Mo7Ir (I4/mmm)

Mo7Ir was modelled from V7Ir (I4/mmm) by replacing V by Mo.

The DFT code relaxed the cell in r2SCAN, with the DFT code's soft PAW datasets, plane waves to 500 eV, Gaussian smearing of 0.1 eV. A copy was also relaxed with the hybrid HSE06, PBEsol and the machine-learned potential PET-OMat-S.

Computing times, on virtual CPUs of a shared Intel Xeon server
Method | k-points | One run
r2SCAN | 9×9×9 | 79 s on 1 CPU
PBEsol | 9×9×9 | 89 s on 1 CPU
r2SCAN (second run) | 9×9×9 | 75 s on 1 CPU
HSE06 | 7×7×7 | 60 s on 6 CPUs
PET-OMat-S | n/a | under 1 s on 1 CPU
One run is the wall time to compute the 8-atom cell from scratch, at fixed geometry with those k-points, plus any analysis of its bands, orbitals and charges, which differs between methods.

HSE06 tends to make a metal's bands too wide and its moments too large, so a GGA is often nearer to measurement. The density of states is a broadened average over interpolated bands, and can be 20% or more from the value at the Fermi level itself.

{"space_group": "I4/mmm (No. 139)", "abc_angstrom": [4.439, 4.439, 12.566], "angles": [90, 90, 90], "sites": [["Mo", "2a", 0, 0, 0], ["Mo", "4e", 0, 0, 0.25], ["Mo", "8g", 0, 0.5, 0.1285], ["Ir", "2b", 0, 0, 0.5]]}

At 0 K, r2SCAN finds no imaginary vibration at the zone centre, though PET-OMat-S finds a vibration that is very soft or unstable. In r2SCAN it is unstable against its elements.

Property | r2SCAN | HSE06 | PBEsol | PET-OMat-S
Formation energy (eV/atom) | 0.052 | 0.076 | 0.052 | 0.046
Volume per atom (Å³) | 15.47 | 15.24 | 15.19 | 15.66
Bulk modulus (GPa) | n/a | n/a | 288 | 252
Density of states at E_F (states/eV per atom) | 0.96 | 0.81 | 0.98 | n/a
Shear modulus (GPa) | n/a | n/a | 115 | 95
Debye temperature from elasticity (K) | n/a | n/a | 420 | 385
Highest phonon at Γ (cm⁻¹) | 255 | n/a | 257 | 244

It has no band gap in r2SCAN, and the states at the Fermi level are mainly Mo d. It has none in HSE06 either.